Crystal record: PtNi3Pd2Si2 (Pm)

This crystal was derived from PtNi3Ge2Si2 (Pm; itself made from NiGe by substitution) by replacing Ge by Pd.

How was it computed?
PBE: plane-wave DFT (VASP), gave the structure
SevenNet-l3i5: machine-learned potential, relaxed for itself

Computing times, on virtual CPUs of a shared server
Method | k-points | One run
PBE (VASP) | 6×10×6 | 3.3 min on 2 CPUs
r2SCAN (VASP) | 6×10×6 | 5 min on 6 CPUs
SevenNet-l3i5 | n/a | under 1 s on 1 CPU
One run is the wall time to compute the 8-atom cell from scratch, at fixed geometry with those k-points, plus any analysis of its bands, orbitals and charges, which differs between methods.

An atom moved by 0.9 Å as the cell relaxed, so its bonds may not be those that it was built with. The cell's proportions changed by 42% as it relaxed. The density of states is a broadened average over interpolated bands, and can be 20% or more from the value at the Fermi level itself. The properties listed below are for a state with no moment on Ni.

Where are the atoms?
The crystal is monoclinic (Pm). Its primitive cell in extended XYZ format, in Å:
8
Lattice="5.278 0 -0.8748 0 3.7683 0 -0.9567 0 5.366" pbc="T T T"
Si 3.053 0 -0.034
Si 4.098 1.884 2.787
Ni 2.81 0 3.068
Ni -0.25 0 5.115
Ni 4.499 1.884 -0.345
Pd 1.183 1.884 3.839
Pd -0.19 0 2.282
Pt 2.083 1.884 1.253

What does the calculation predict?
Formation energy (eV/atom): PBE gives −0.472, SevenNet-l3i5 gives −0.510
Volume per atom (Å³): PBE gives 12.95, SevenNet-l3i5 gives 12.98
Bulk modulus (GPa): SevenNet-l3i5 gives 180
Density of states at E_F (states/eV per atom): PBE gives 0.49

It has no band gap in PBE.

What is known of its stability?
At 0 K, SevenNet-l3i5 finds no imaginary vibration in a supercell of 64 atoms.